Crystal record: Ca2ZnSeO6 (R-3)

This crystal was derived from Ca2ZnTeO6 (R3) by replacing Te by Se.

Structure relaxed by PBEsol in the program VASP. Also run on that structure: the hybrid HSE06 (VASP) and r2SCAN (GPAW). Relaxed separately: the machine-learned potential PET-OMAD-S.

Computing times, on virtual CPUs of a shared Intel Xeon server
Method | k-points | One run
PBEsol (VASP) | 6×6×6 | not given
r2SCAN (GPAW) | 6×6×6 | 15 min on 6 CPUs
TASK (GPAW) | 6×6×6 | 20 min on 4 CPUs
HSE06 (VASP) | 3×3×3 | not given
DD-PBE0 (VASP) | 3×3×3 | not given
RPA@r2SCAN (VASP) | n/a | not given
HSE06+BSE (VASP) | 6×6×6 | not given
PET-OMAD-S | n/a | under 1 s on 1 CPU
One run is the wall time to compute the 10-atom cell from scratch, at fixed geometry with those k-points, plus any analysis of its bands, orbitals and charges, which differs between methods. One run of DD-PBE0 (VASP) leaves out the run for its permittivity. The time of a method with +BSE in its name includes its semilocal bands and screening, but not the run whose gap it borrows. The RPA's time for a cell covers about twenty starts of its program, on the primitive cell and several k-meshes, which count as one run.

Property | Method and value
Band gap (eV) | PBEsol gives 1.51, HSE06 gives 3.12, r2SCAN gives 2.01
Formation energy (eV/atom) | PBEsol gives −1.925
Volume per atom (Å³) | PBEsol gives 10.94, PET-OMAD-S gives 10.88
Bulk modulus (GPa) | PET-OMAD-S gives 144
Harmonic-mean electron mass (m_e) | PBEsol gives 0.601, r2SCAN gives 0.563
Harmonic-mean hole mass (m_e) | PBEsol gives 1.98, r2SCAN gives 2.04

In PBEsol the gap is indirect; the valence edge is mainly O p. Excitons were added by the Bethe-Salpeter equation (HSE06+BSE, in VASP), on r2SCAN bands moved rigidly to the gap of HSE06. In tests, such excitons' binding energies lay 10 to 90% above those of published calculations. The ions are held still. In a polar crystal their screening weakens the real binding, at times severalfold if it is well under 1 eV. The equation's k-mesh and limited bands can put its refractive index 5% off, or 10% near the absorption edge. HSE06's gap is often 1 to 3 eV too narrow in a wide-gap crystal, and about 1 eV in a thin film, which puts the excitons too low by as much, and an index up to 15% too high. In HSE06+BSE, the lowest direct exciton's binding energy is 0.48 eV and the mean refractive index at 589 nm is 2.18. The binding energy counts from the smallest direct gap, and that exciton is dark or weak.

At 0 K, PET-OMAD-S finds no imaginary vibration in a supercell of 80 atoms. The RPA's numerical error is about 5 meV per atom in a crystal with a clear gap and 15 in one without, or at times three times that, so it doesn't resolve smaller differences. In RPA@r2SCAN (VASP), at the PBEsol geometry and so with some strain energy, this crystal's formation energy from the elements is −2.041 eV/atom.

data_Ca2ZnSeO6
_symmetry_space_group_name_H-M 'R-3'
_symmetry_Int_Tables_number 148
_cell_length_a 5.435
_cell_length_b 5.435
_cell_length_c 12.832
_cell_angle_alpha 90
_cell_angle_beta 90
_cell_angle_gamma 120
loop_
_atom_site_label
_atom_site_fract_x
_atom_site_fract_y
_atom_site_fract_z
O1 0.2269 0.3048 0.0812
Ca1 0 0 0.2467
Zn1 0 0 0.5
Se1 0 0 0

Zn has 6 O at 2.07 Å; Se has 6 O at 1.82 Å.